Relaxed structures: Pt3Al

In Pt3Al, one Al atom in 8 was replaced by Mg, Ag or Bi. All runs used one cell of 32 atoms, in which the atoms and the lattice relaxed.

Pt3Al (P4/mbm), relaxed in HSE03:
{"group": "P4/mbm", "cell": {"a": 5.464, "c": 7.858}, "sites": [["Al", "4f", 0, 0.5, 0.262], ["Pt", "4e", 0, 0, 0.2465], ["Pt", "4g", 0.1917, 0.3083, 0], ["Pt", "4h", 0.2361, 0.7361, 0.5]]}

Mg substituting for Al in Pt3Al (P4/mbm), 1 in 8, relaxed in r2SCAN:
32
Lattice="-5.4715 5.4715 0 -5.4777 -5.4777 0 5.4746 0.0031 7.899" pbc="T T T"
Pt -7.16 -1.056 0.03
Pt -9.264 1.047 0.03
Pt -2.707 -2.73 1.947
Pt -5.466 0.029 1.947
Pt -0.009 -0.032 1.947
Pt -2.768 2.727 1.947
Mg -5.476 -2.74 2.061
Al -8.212 -0.005 2.091
Al -2.737 -0.002 2.073
Al -5.473 2.734 2.075
Pt -1.436 -4.172 3.963
Pt -1.297 -1.442 3.956
Pt -4.033 -1.297 3.951
Pt 1.433 -1.302 3.963
Pt -1.441 1.294 3.951
Pt -4.178 1.439 3.956
Pt 1.32 1.419 3.979
Pt -1.317 4.056 3.979
Al -0.002 -2.737 5.821
Al -2.737 -0.002 5.841
Al 2.737 0.002 5.817
Al 0.002 2.737 5.796
Pt -2.744 -2.717 5.955
Pt -5.452 -0.008 5.955
Pt -0.022 0.005 5.955
Pt -2.731 2.714 5.955
Pt -1.071 -3.807 7.843
Pt 1.068 -1.668 7.843
Pt 3.781 -1.042 7.889
Pt 1.694 1.045 7.889
Pt -1.038 1.698 7.888
Pt 1.041 3.777 7.888

Mg substituting for Al in Pt3Al (P4/mbm), 1 in 8, relaxed in PBEsol:
32
Lattice="-5.4442 5.4442 0 -5.4538 -5.4538 0 5.449 0.0048 7.8688" pbc="T T T"
Pt -7.094 -1.086 0.024
Pt -9.253 1.072 0.024
Pt -2.697 -2.72 1.945
Pt -5.443 0.026 1.945
Pt -0.006 -0.03 1.945
Pt -2.752 2.716 1.945
Mg -5.451 -2.729 2.037
Al -8.174 -0.007 2.066
Al -2.725 -0.002 2.051
Al -5.447 2.72 2.052
Pt -1.435 -4.157 3.946
Pt -1.287 -1.44 3.942
Pt -4.011 -1.289 3.934
Pt 1.43 -1.292 3.946
Pt -1.438 1.284 3.934
Pt -4.162 1.435 3.942
Pt 1.309 1.418 3.961
Pt -1.304 4.031 3.961
Al -0.002 -2.725 5.823
Al -2.725 -0.002 5.829
Al 2.725 0.002 5.811
Al 0.002 2.725 5.792
Pt -2.731 -2.709 5.926
Pt -5.431 -0.009 5.926
Pt -0.018 0.004 5.926
Pt -2.718 2.704 5.926
Pt -1.103 -3.825 7.821
Pt 1.098 -1.624 7.821
Pt 3.798 -1.071 7.86
Pt 1.651 1.076 7.86
Pt -1.067 1.655 7.858
Pt 1.071 3.794 7.858

Mg substituting for Al in Pt3Al (P4/mbm), 1 in 8, relaxed in HSE03:
32
Lattice="-5.4644 5.4644 0 -5.4712 -5.4712 0 5.4678 0.0034 7.8737" pbc="T T T"
Pt -7.138 -1.069 0.028
Pt -9.265 1.059 0.028
Pt -2.704 -2.727 1.944
Pt -5.46 0.029 1.944
Pt -0.008 -0.032 1.944
Pt -2.764 2.724 1.944
Mg -5.469 -2.737 2.044
Al -8.202 -0.005 2.072
Al -2.734 -0.002 2.054
Al -5.466 2.731 2.056
Pt -1.289 -1.446 3.943
Pt -4.024 -1.291 3.938
Pt -1.444 1.288 3.938
Pt -4.178 1.443 3.943
Pt -1.44 -4.172 3.951
Pt 1.437 -1.295 3.951
Pt 1.314 1.421 3.967
Pt -1.311 4.047 3.967
Al -0.002 -2.734 5.818
Al -2.734 -0.002 5.832
Al 2.734 0.002 5.811
Al 0.002 2.734 5.79
Pt -2.74 -2.713 5.933
Pt -5.445 -0.008 5.933
Pt -0.023 0.005 5.933
Pt -2.728 2.71 5.933
Pt -1.085 -3.817 7.818
Pt 1.082 -1.65 7.818
Pt 3.791 -1.055 7.863
Pt 1.677 1.059 7.863
Pt -1.051 1.681 7.863
Pt 1.054 3.786 7.863

Mg substituting for Al in Pt3Al (P4/mbm), 1 in 8, relaxed in HSE06:
32
Lattice="-5.4603 5.4603 0 -5.4672 -5.4672 0 5.4637 0.0035 7.8659" pbc="T T T"
Pt -7.13 -1.071 0.027
Pt -9.261 1.06 0.027
Pt -2.702 -2.726 1.943
Pt -5.456 0.028 1.943
Pt -0.008 -0.032 1.943
Pt -2.762 2.722 1.943
Mg -5.465 -2.735 2.041
Al -8.196 -0.005 2.068
Al -2.732 -0.002 2.05
Al -5.462 2.728 2.052
Pt -1.441 -4.171 3.948
Pt -1.287 -1.447 3.939
Pt -4.019 -1.289 3.934
Pt 1.437 -1.293 3.948
Pt -1.444 1.286 3.934
Pt -4.177 1.443 3.939
Pt 1.312 1.421 3.962
Pt -1.309 4.042 3.962
Al -0.002 -2.732 5.814
Al -2.732 -0.002 5.828
Al 2.732 0.002 5.808
Al 0.002 2.732 5.786
Pt -2.738 -2.711 5.926
Pt -5.441 -0.008 5.926
Pt -0.023 0.004 5.926
Pt -2.726 2.708 5.926
Pt -1.087 -3.817 7.81
Pt 1.084 -1.646 7.81
Pt 3.791 -1.057 7.856
Pt 1.673 1.061 7.856
Pt -1.053 1.677 7.855
Pt 1.056 3.787 7.855

Ag substituting for Al in Pt3Al (P4/mbm), 1 in 8, relaxed in r2SCAN:
32
Lattice="-5.4792 5.4792 0 -5.4827 -5.4827 0 5.4809 0.0018 7.9265" pbc="T T T"
Pt -7.174 -1.05 0.031
Pt -9.269 1.045 0.031
Pt -2.677 -2.74 1.955
Pt -0.001 -0.064 1.955
Pt -5.48 0.062 1.955
Pt -2.804 2.739 1.955
Ag -5.482 -2.742 2.07
Al -8.221 -0.003 2.106
Al -2.74 -0.001 2.085
Al -5.48 2.739 2.076
Pt -1.421 -4.161 3.989
Pt -1.305 -1.437 3.965
Pt -4.035 -1.295 3.991
Pt 1.419 -1.32 3.989
Pt -1.446 1.293 3.991
Pt -4.176 1.435 3.965
Pt 1.351 1.39 4.027
Pt -1.35 4.091 4.027
Al -0.001 -2.74 5.83
Al 2.74 0.001 5.842
Al 0.001 2.74 5.798
Al -2.74 -0.001 5.86
Pt -2.747 -2.71 5.977
Pt -5.45 -0.007 5.977
Pt -0.031 0.005 5.977
Pt -2.734 2.708 5.977
Pt -1.087 -3.826 7.819
Pt 1.085 -1.655 7.819
Pt 3.785 -1.044 7.921
Pt 1.695 1.046 7.921
Pt -1.031 1.708 7.897
Pt 1.033 3.773 7.897

Ag substituting for Al in Pt3Al (P4/mbm), 1 in 8, relaxed in PBEsol:
32
Lattice="-5.4568 5.4568 0 -5.4633 -5.4633 0 5.46 0.0033 7.8733" pbc="T T T"
Pt -7.101 -1.094 0.021
Pt -9.279 1.085 0.021
Pt -2.677 -2.731 1.948
Pt 0 -0.054 1.948
Pt -5.46 0.051 1.948
Pt -2.783 2.728 1.948
Ag -5.462 -2.733 2.03
Al -2.73 -0.002 2.046
Al -5.458 2.727 2.046
Al -8.19 -0.005 2.067
Pt -1.296 -1.436 3.943
Pt -4.164 1.432 3.943
Pt -1.421 -4.149 3.958
Pt -4.018 -1.29 3.952
Pt 1.418 -1.311 3.958
Pt -1.442 1.287 3.952
Pt 1.338 1.393 3.992
Pt -1.335 4.067 3.992
Al -0.002 -2.73 5.834
Al -2.73 -0.002 5.834
Al 2.73 0.002 5.824
Al 0.002 2.73 5.787
Pt -2.737 -2.706 5.929
Pt -5.434 -0.008 5.929
Pt -0.026 0.005 5.929
Pt -2.723 2.702 5.929
Pt -1.138 -3.866 7.79
Pt 1.134 -1.594 7.79
Pt 3.823 -1.091 7.866
Pt 1.637 1.095 7.866
Pt -1.075 1.653 7.852
Pt 1.078 3.807 7.852

Ag substituting for Al in Pt3Al (P4/mbm), 1 in 8, relaxed in HSE03:
32
Lattice="-5.4735 5.4735 0 -5.4812 -5.4812 0 5.4774 0.0039 7.8907" pbc="T T T"
Pt -7.156 -1.065 0.031
Pt -9.276 1.054 0.031
Pt -2.675 -2.739 1.948
Pt -0.002 -0.066 1.948
Pt -5.476 0.062 1.948
Pt -2.803 2.735 1.948
Ag -5.479 -2.743 2.049
Al -8.216 -0.006 2.087
Al -2.739 -0.002 2.064
Al -5.475 2.735 2.054
Pt -1.301 -1.44 3.946
Pt -4.177 1.436 3.946
Pt -1.423 -4.16 3.976
Pt -4.029 -1.293 3.976
Pt 1.42 -1.317 3.976
Pt -1.448 1.289 3.976
Pt 1.352 1.388 4.007
Pt -1.348 4.089 4.007
Al -0.002 -2.739 5.823
Al -2.739 -0.002 5.844
Al 2.739 0.002 5.827
Al 0.002 2.739 5.779
Pt -2.747 -2.708 5.947
Pt -5.445 -0.01 5.947
Pt -0.033 0.006 5.947
Pt -2.731 2.704 5.947
Pt -1.107 -3.844 7.781
Pt 1.103 -1.634 7.781
Pt 3.798 -1.058 7.886
Pt 1.679 1.061 7.886
Pt -1.044 1.693 7.858
Pt 1.047 3.784 7.858

Ag substituting for Al in Pt3Al (P4/mbm), 1 in 8, relaxed in HSE06:
32
Lattice="-5.4694 5.4694 0 -5.4784 -5.4784 0 5.4739 0.0045 7.8818" pbc="T T T"
Pt -7.15 -1.067 0.033
Pt -9.271 1.054 0.033
Pt -2.673 -2.738 1.946
Pt -0.001 -0.066 1.946
Pt -5.473 0.061 1.946
Pt -2.801 2.733 1.946
Ag -5.476 -2.741 2.045
Al -5.472 2.732 2.049
Al -8.211 -0.007 2.085
Al -2.737 -0.002 2.061
Pt -1.297 -1.442 3.94
Pt -4.176 1.437 3.94
Pt -1.425 -4.16 3.974
Pt -4.025 -1.29 3.972
Pt 1.421 -1.314 3.974
Pt -1.449 1.286 3.972
Pt 1.35 1.389 4.001
Pt -1.345 4.085 4.001
Al -0.002 -2.737 5.817
Al -2.737 -0.002 5.84
Al 2.737 0.002 5.823
Al 0.002 2.737 5.774
Pt -2.745 -2.706 5.94
Pt -5.441 -0.011 5.94
Pt -0.033 0.006 5.94
Pt -2.729 2.702 5.94
Pt -1.108 -3.843 7.771
Pt 1.104 -1.631 7.771
Pt -1.045 1.69 7.847
Pt 1.049 3.784 7.847
Pt 3.797 -1.058 7.878
Pt 1.677 1.063 7.878

Bi substituting for Al in Pt3Al (P4/mbm), 1 in 8, relaxed in r2SCAN:
32
Lattice="-5.536 5.536 0 -5.5363 -5.5363 0 5.5362 0.0001 7.8776" pbc="T T T"
Al -2.768 0 1.947
Bi -5.536 -2.768 1.967
Pt -2.673 -2.769 1.97
Pt 0 -0.095 1.97
Al -8.304 0 1.986
Pt -5.537 0.095 1.97
Al -5.536 2.768 1.966
Pt -2.863 2.768 1.97
Pt -1.52 -4.288 3.973
Pt -1.219 -1.549 3.956
Pt -3.965 -1.197 3.963
Pt 1.52 -1.248 3.973
Pt -1.571 1.197 3.963
Pt -4.317 1.549 3.956
Pt 1.292 1.476 4.028
Pt -1.292 4.06 4.028
Al 0 -2.768 5.917
Pt -2.769 -2.731 5.907
Pt -5.499 -0.001 5.907
Al -2.768 0 5.911
Pt -0.038 0.001 5.907
Al 2.768 0 5.91
Pt -2.767 2.73 5.907
Al 0 2.768 5.907
Pt -1.3 -4.068 7.788
Pt 1.299 -1.469 7.788
Pt 4.024 -1.255 7.845
Pt 1.513 1.256 7.845
Pt -1.563 -1.205 7.851
Pt -3.973 1.205 7.851
Pt -1.227 1.541 7.862
Pt 1.227 3.995 7.862

Bi substituting for Al in Pt3Al (P4/mbm), 1 in 8, relaxed in PBEsol:
32
Lattice="-5.5198 5.5198 0 -5.5184 -5.5184 0 5.5191 -0.0006 7.8131" pbc="T T T"
Al -2.76 0 1.944
Bi -5.519 -2.759 1.953
Pt -2.667 -2.759 1.953
Pt 0 -0.093 1.953
Al -8.279 0.001 1.962
Pt -5.519 0.093 1.953
Al -5.519 2.76 1.954
Pt -2.853 2.76 1.953
Pt -1.42 -4.18 3.936
Pt -1.31 -1.449 3.926
Pt -4.043 -1.283 3.947
Pt 1.421 -1.339 3.936
Pt -1.476 1.283 3.947
Pt -4.209 1.45 3.926
Pt 1.376 1.383 3.972
Pt -1.376 4.136 3.972
Al 0 2.76 5.848
Al 0 -2.76 5.871
Pt -2.76 -2.743 5.86
Pt -5.503 0 5.86
Al -2.76 0 5.86
Pt -0.016 0 5.86
Al 2.76 0 5.86
Pt -2.759 2.743 5.86
Pt -1.375 -4.135 7.747
Pt 1.376 -1.384 7.747
Pt -1.476 -1.283 7.772
Pt 4.098 -1.339 7.784
Pt -4.043 1.284 7.772
Pt 1.421 1.339 7.784
Pt -1.31 1.449 7.794
Pt 1.31 4.07 7.794

Bi substituting for Al in Pt3Al (P4/mbm), 1 in 8, relaxed in HSE03:
32
Lattice="-5.5269 5.5269 0 -5.5271 -5.5271 0 5.527 0.0001 7.8491" pbc="T T T"
Al -2.764 0 1.944
Bi -5.527 -2.764 1.96
Pt -2.674 -2.765 1.963
Pt 0.001 -0.089 1.963
Al -8.291 0 1.977
Pt -5.528 0.089 1.963
Al -5.527 2.763 1.961
Pt -2.853 2.765 1.963
Pt -1.239 -1.525 3.94
Pt -3.983 -1.22 3.949
Pt -1.544 1.219 3.949
Pt -4.288 1.524 3.94
Pt -1.496 -4.26 3.961
Pt 1.496 -1.267 3.961
Pt 1.309 1.454 4.005
Pt -1.309 4.073 4.005
Al 0 -2.764 5.89
Pt -2.766 -2.727 5.886
Pt -5.491 -0.002 5.886
Al -2.764 0 5.887
Pt -0.036 0.002 5.886
Al 2.764 0 5.889
Pt -2.761 2.727 5.886
Al 0 2.764 5.887
Pt -1.311 -4.074 7.766
Pt 1.311 -1.453 7.766
Pt 4.033 -1.269 7.816
Pt -1.542 -1.222 7.822
Pt -3.985 1.222 7.822
Pt 1.494 1.269 7.816
Pt -1.241 1.522 7.835
Pt 1.242 4.005 7.835

Bi substituting for Al in Pt3Al (P4/mbm), 1 in 8, relaxed in HSE06:
32
Lattice="-5.5221 5.5221 0 -5.5219 -5.5219 0 5.522 -0.0001 7.842" pbc="T T T"
Al -2.761 0 1.943
Bi -5.522 -2.761 1.958
Pt -2.672 -2.763 1.962
Pt 0.002 -0.089 1.962
Al -8.283 0 1.975
Pt -5.524 0.089 1.962
Al -5.522 2.761 1.959
Pt -2.85 2.763 1.962
Pt -1.241 -1.52 3.937
Pt -3.983 -1.222 3.944
Pt -1.539 1.222 3.944
Pt -4.281 1.52 3.937
Pt -1.492 -4.253 3.958
Pt 1.492 -1.269 3.958
Pt 1.311 1.45 4
Pt -1.311 4.072 4
Al 0 -2.761 5.884
Pt -2.764 -2.725 5.881
Pt -5.486 -0.003 5.881
Al -2.761 0 5.881
Pt -0.036 0.003 5.881
Al 2.761 0 5.885
Pt -2.758 2.725 5.881
Al 0 2.761 5.882
Pt -1.312 -4.073 7.76
Pt 1.312 -1.449 7.76
Pt 4.031 -1.27 7.809
Pt -1.537 -1.224 7.815
Pt -3.985 1.224 7.815
Pt 1.491 1.27 7.809
Pt -1.243 1.519 7.828
Pt 1.242 4.003 7.828
